Computed properties of In2AuSb3 (Cc)

This crystal was built from In2AlSb3 (Imm2; itself made from InSb by substitution) by replacing Al by Au, then rearranging the Au and In atoms into a pattern of space group Cc.

How was it computed?
We optimised the atoms and lattice with plane-wave PBEsol, keeping the symmetry. For comparison we relaxed it with the machine-learned potential PET-OMat-S.

Computing times, on virtual CPUs of a shared Intel Xeon (Granite Rapids) server
Method | k-points | One run
PBEsol | 5×5×5 | 4.6 min on 2 CPUs
PET-OMat-S | n/a | under 1 s on 1 CPU
One run is the wall time to compute the 12-atom cell from scratch, at fixed geometry with those k-points, plus any analysis of its bands, orbitals and charges, which differs between methods.

The density of states is a broadened average over interpolated bands, and can be 20% or more from the value at the Fermi level itself. The k-mesh alone can make changes of about 3% in the density of states, so its trend here is hardly resolved.

Where are the atoms?
The crystal is monoclinic (Cc). Its primitive cell in POSCAR format:
In2AuSb3
1.0
4.5834 0 6.5352
-4.4857 0 6.4541
-2.2917 -6.6314 -3.2676
In Au Sb
4 2 6
Direct
0.5066 0.9968 0.0139
0.9927 0.4968 0.9861
0.1725 0.0007 0.3341
0.3383 0.5007 0.6659
0.6682 0.5047 0.3297
0.8385 0.0047 0.6703
0.5652 0.8606 0.3639
0.022 0.3823 0.3297
0.7013 0.3606 0.6361
0.1923 0.8823 0.6703
0.3844 0.3798 0.0164
0.8679 0.8798 0.9836

What does the calculation predict?
Property | PBEsol | PET-OMat-S
Formation energy (eV/atom) | 0.052 | −0.003
Volume per atom (Å³) | 32.55 | 34.26
Bulk modulus (GPa) | n/a | 40
Density of states within 0.4 eV of E_F (states/eV per atom) | 0.49 | n/a

It has no band gap in PBEsol.

What is known of its stability?
At 0 K, PET-OMat-S finds no imaginary vibration at the zone centre. In PBEsol another ordering, of space group Cm, lies 4 meV/atom lower.